V2Mn9FeO16 (C2/m)

The starting structure is that of VMn5O8 (P-1), with the Mn on one of its sites replaced by Fe.

VASP relaxed the atoms and the lattice in PBE+U, with PBE PAW potentials (O, V_pv, Mn_pv, Fe_pv), a 520 eV cutoff, Gaussian smearing of 0.05 eV, U = 3.25 eV on V d, U = 3.9 eV on Mn d, U = 5.3 eV on Fe d and 4×4×4 k-points along the computed cell's own vectors. r2SCAN was run once at that geometry, with no U, from the same starting spins. The spins are collinear and spin–orbit coupling is left out, so no moment has an orbital part. An atom's moment is the part within a sphere round it, so the atoms' moments needn't add up to the cell's. In a test, such moments on V to Ni lay typically 0.2 to 0.4 μB from measured ordered moments. In a test, a search of spin orders like the one below ended with antiparallel spins for three in four known antiferromagnets, and with parallel ones for seven in eight ferromagnets.

Computing times, on virtual CPUs of a shared server
Method | k-points | Work | Runs | Total CPU time
PBE+U (VASP) | 4×4×4 | 1 cell of 28 atoms, relaxed | 6 | 6.7 h
r2SCAN (VASP) | 4×4×4 | 1 cell of 28 atoms, fixed geometry | 1 | 2.3 h
A total includes any relaxation, mostly from another method's geometry, and further runs for band edges, spin states, other properties or references, whose cells and meshes can differ.

The PBE+U formation energy is against the pure elements, each relaxed by the same method but with no U on V, Mn or Fe. It includes the fitted corrections of Wang et al. (2021) that the Materials Project uses: −0.687 eV for each O, −1.700 eV for each V, −1.668 eV for each Mn and −2.256 eV for each Fe. In a test on known compounds, such values lay typically 0.05 eV per atom from measured enthalpies, and over 0.18 in one case of ten. It doesn't show whether the crystal is stable against other compounds.

The crystal is monoclinic, C2/m (No. 12), with a = 19.783 Å, b = 6.249 Å, c = 5.536 Å, β = 99.6°. These and the sites are of the conventional cell, and the computed one has 28 atoms.

Element | Site | Position | Spin moment in PBE+U (μB) | Spin moment in r2SCAN (μB)
O | 8j | 0.3156, 0.2736, 0.3622 | −0.01 | 0.01
O | 8j | 0.4431, 0.2275, 0.1043 | −0.03 | −0.06
O | 4i | 0.5700, 0, 0.3968 | −0.02 | −0.02
O | 4i | 0.0567, 0, 0.3286 | −0.09 | −0.12
O | 4i | 0.1843, 0, 0.0848 | −0.01 | 0.01
O | 4i | 0.6931, 0, 0.1339 | 0.00 | 0.03
V | 4i | 0.7859, 0, 0.1946 | 0.36 | 0.41
Mn | 4i | 0.3686, 0, 0.2382 | 4.56 | 4.44
Mn | 4h | 0, 0.2475, 1/2 | −4.59 | −4.49
Mn | 8j | 0.1318, 0.2432, 0.2601 | 4.57 | 4.46
Mn | 2b | 0, 1/2, 0 | −3.85 | −3.71
Fe | 2a | 0, 0, 0 | −4.26 | −4.06

Property | Method and value
Net spin moment of the 28-atom cell | PBE+U gives 11.00 μB, r2SCAN gives 11.01 μB
Formation energy | PBE+U gives −2.115 eV/atom
Volume | PBE+U gives 12.05 Å³ per atom

In PBE+U the state given has antiparallel spins that don't cancel, and a gap at the computed k-points. Its spins started with sizes of 3 μB on V, 5 μB on Mn and 5 μB on Fe. The crystal was first relaxed from a start with parallel spins, and two other patterns of signs were then tried at that geometry. The lower lay 34 meV per atom of Fe, Mn or V below the first state, so it was relaxed in its turn and is the one given. The first had parallel spins, with a net moment of 49.00 μB for this cell. An order that wasn't tried may lie lower. The relaxation kept the symmetry of the atoms and their starting spins. Any distortions of under 0.02 Å were then averaged out. The crystal started in the space group P-1 and ended in C2/m. That change may belong to this one state at 0 K, and need not be seen in a sample.